Relaxed structures: Ta3NbO10

In Ta3NbO10, every Nb atom was replaced by V or Sb. Each began in the structure of Ta3NbO10, and the atoms and the lattice relaxed within its symmetry.

Ta3VO10 (Pm), relaxed in LDA:
{"group": "Pm", "cell": {"a": 5.521, "b": 3.459, "c": 11.614, "beta": 91.23}, "sites": [["O", "1a", 0.2148, 0, 0.3983], ["O", "1a", 0.3027, 0, 0.8864], ["O", "1a", 0.7044, 0, 0.1024], ["O", "1a", 0.7406, 0, 0.6271], ["O", "1b", 0.0021, 0.5, 0.9968], ["O", "1b", 0.0843, 0.5, 0.2364], ["O", "1b", 0.4223, 0.5, 0.7265], ["O", "1b", 0.5301, 0.5, 0.5018], ["O", "1b", 0.5838, 0.5, 0.2636], ["O", "1b", 0.9198, 0.5, 0.7569], ["Ta", "1b", 0.171, 0.5, 0.8573], ["Ta", "1b", 0.3381, 0.5, 0.3651], ["Ta", "1b", 0.8266, 0.5, 0.1378], ["V", "1b", 0.6592, 0.5, 0.6436]]}

Ta3VO10 (Pm), held on the lattice of Ta3NbO10, relaxed in LDA:
{"group": "Pm", "cell": {"a": 5.622, "b": 3.521, "c": 11.76, "beta": 90.03}, "sites": [["O", "1a", 0.2456, 0, 0.6076], ["O", "1a", 0.2617, 0, 0.1275], ["O", "1a", 0.706, 0, 0.3662], ["O", "1a", 0.7463, 0, 0.8835], ["O", "1b", 0.0015, 0.5, 0.0038], ["O", "1b", 0.1199, 0.5, 0.765], ["O", "1b", 0.3893, 0.5, 0.2791], ["O", "1b", 0.5331, 0.5, 0.4977], ["O", "1b", 0.6157, 0.5, 0.7313], ["O", "1b", 0.8845, 0.5, 0.2416], ["Ta", "1b", 0.1398, 0.5, 0.15], ["Ta", "1b", 0.362, 0.5, 0.6364], ["Ta", "1b", 0.8597, 0.5, 0.8556], ["V", "1b", 0.6349, 0.5, 0.3546]]}
